Sc4FePd2Zn (R-3m)

Sc4FePd2Zn was built from Sc4CoPd2Zn (R-3m) by replacing Co by Fe.

The geometry is from r2SCAN (500 eV cutoff) under symmetry constraints. Values from PBEsol and the machine-learned potential PET-OMat-S follow a separate relaxation.

Computing times, on virtual CPUs of a shared AMD EPYC server
Method | k-points | One run
r2SCAN | 10×10×10 | 84 s on 1 CPU
PBEsol | 10×10×10 | 65 s on 1 CPU
r2SCAN+rVV10 | 10×10×10 | 63 s on 1 CPU
PET-OMat-S | n/a | under 1 s on 1 CPU
One run is the wall time to compute the 8-atom cell from scratch, at fixed geometry with those k-points, plus any analysis of its bands, orbitals and charges, which differs between methods.

The properties listed below are for a state with no moment on Fe. The density of states is a broadened average over interpolated bands, and can be 20% or more from the value at the Fermi level itself.

Property | r2SCAN | PBEsol | PET-OMat-S
Formation energy (eV/atom) | −0.513 | −0.561 | −0.550
Volume per atom (Å³) | 17.28 | 16.83 | 17.61
Bulk modulus (GPa) | 110 | 113 | 91
Density of states at E_F (states/eV per atom) | 0.56 | 0.60 | n/a
Shear modulus (GPa) | 46 | 45 | 39
Debye temperature from elasticity (K) | 351 | 345 | 325
Highest phonon at Γ (cm⁻¹) | n/a | 257 | 246

It has no band gap in r2SCAN.

At 0 K, PBEsol finds no imaginary vibration at the zone centre.

The crystal is trigonal (R-3m). Its primitive cell in fractional coordinates:
a, b, c = 4.598, 4.598, 8.005 Å; α, β, γ = 106.69°, 90°, 60°
Sc 0.1191 0.7618 0.6427
Sc 0.8809 0.2382 0.3573
Sc 0.3706 0.2589 0.8883
Sc 0.6294 0.7411 0.1117
Fe 0 0 0
Zn 0.5 0 0.5
Pd 0.2501 0.4998 0.2496
Pd 0.7499 0.5002 0.7504